Relaxed structures: CdSe

In CdSe, a fraction x of the Se atoms was replaced by Te. Every composition used one cell of 12 atoms with 6 of these sites, and the atoms and the lattice relaxed.

CdSe (P63mc), relaxed in TM (VASP):
{"group": "P6_3mc", "cell": {"a": 4.324, "c": 7.043}, "sites": [["Cd", "2b", "1/3", "2/3", 0.5003], ["Se", "2b", "1/3", "2/3", 0.8765]]}

Cd6TeSe5 (P31m), relaxed in PBEsol (our DFT code):
{"group": "P31m", "cell": {"a": 7.53, "c": 7.105}, "sites": [["Cd", "1a", 0, 0, 0.0201], ["Cd", "2b", "1/3", "2/3", 0.9969], ["Cd", "3c", 0, 0.3486, 0.4939], ["Se", "2b", "1/3", "2/3", 0.6247], ["Se", "3c", 0, 0.3382, 0.1228], ["Te", "1a", 0, 0, 0.6256]]}

Cd6TeSe5 (P31m), relaxed in TM (VASP):
{"group": "P31m", "cell": {"a": 7.563, "c": 7.127}, "sites": [["Cd", "1a", 0, 0, 0.0212], ["Cd", "2b", "1/3", "2/3", 0.9969], ["Cd", "3c", 0, 0.3483, 0.4939], ["Se", "2b", "1/3", "2/3", 0.6247], ["Se", "3c", 0, 0.3384, 0.1224], ["Te", "1a", 0, 0, 0.6261]]}

Cd3Te2Se (Cmc21), relaxed in r2SCAN (our DFT code):
{"group": "Cmc2_1", "cell": {"a": 13.608, "b": 7.842, "c": 7.423}, "sites": [["Cd", "4a", 0, 0.1524, 0.5166], ["Cd", "8b", 0.1591, 0.3256, 0.9931], ["Se", "4a", 0, 0.1612, 0.8766], ["Te", "8b", 0.1642, 0.3306, 0.3755]]}

Cd3Te2Se (Cmc21), relaxed in PBEsol (our DFT code):
{"group": "Cmc2_1", "cell": {"a": 13.469, "b": 7.766, "c": 7.351}, "sites": [["Cd", "4a", 0, 0.1529, 0.5164], ["Cd", "8b", 0.1592, 0.3254, 0.9933], ["Se", "4a", 0, 0.1609, 0.8766], ["Te", "8b", 0.1643, 0.331, 0.3754]]}

Cd3Te2Se (Cmc21), relaxed in PBEsol+D3(BJ) (Quantum ESPRESSO):
{"group": "Cmc2_1", "cell": {"a": 13.327, "b": 7.682, "c": 7.289}, "sites": [["Cd", "4a", 0, 0.1526, 0.9824], ["Cd", "8b", 0.1591, 0.3253, 0.5068], ["Se", "4a", 0, 0.1606, 0.6236], ["Te", "8b", 0.1641, 0.3307, 0.125]]}

Cd3Te2Se (Cmc21), relaxed in TM (VASP):
{"group": "Cmc2_1", "cell": {"a": 13.518, "b": 7.785, "c": 7.371}, "sites": [["Cd", "4a", 0, 0.1528, 0.9829], ["Cd", "8b", 0.1594, 0.326, 0.5071], ["Se", "4a", 0, 0.1612, 0.623], ["Te", "8b", 0.1642, 0.3302, 0.1248]]}

Cd6Te5Se (P31m), relaxed in r2SCAN (our DFT code):
{"group": "P31m", "cell": {"a": 7.936, "c": 7.511}, "sites": [["Cd", "1a", 0, 0, 0.5221], ["Cd", "2b", "1/3", "2/3", 0.4983], ["Cd", "3c", 0, 0.6814, 0.9959], ["Se", "1a", 0, 0, 0.8777], ["Te", "2b", "1/3", "2/3", 0.8762], ["Te", "3c", 0, 0.672, 0.3747]]}

Cd6Te5Se (P31m), relaxed in PBEsol (our DFT code):
{"group": "P31m", "cell": {"a": 7.854, "c": 7.435}, "sites": [["Cd", "1a", 0, 0, 0.522], ["Cd", "2b", "1/3", "2/3", 0.4984], ["Cd", "3c", 0, 0.6811, 0.996], ["Se", "1a", 0, 0, 0.8777], ["Te", "2b", "1/3", "2/3", 0.8761], ["Te", "3c", 0, 0.672, 0.3746]]}

Cd6Te5Se (P31m), relaxed in TM (VASP):
{"group": "P31m", "cell": {"a": 7.875, "c": 7.454}, "sites": [["Cd", "1a", 0, 0, 0.4773], ["Cd", "2b", "1/3", "2/3", 0.5019], ["Cd", "3c", 0, 0.3193, 0.004], ["Se", "1a", 0, 0, 0.1217], ["Te", "2b", "1/3", "2/3", 0.1239], ["Te", "3c", 0, 0.3278, 0.6256]]}

CdTe (P63mc), relaxed in PBEsol+D3(BJ) (Quantum ESPRESSO):
{"group": "P6_3mc", "cell": {"a": 4.531, "c": 7.452}, "sites": [["Cd", "2b", "1/3", "2/3", 0.4984], ["Te", "2b", "1/3", "2/3", 0.1248]]}

CdTe (P63mc), relaxed in TM (VASP):
{"group": "P6_3mc", "cell": {"a": 4.593, "c": 7.535}, "sites": [["Cd", "2b", "1/3", "2/3", 0.0013], ["Te", "2b", "1/3", "2/3", 0.3755]]}
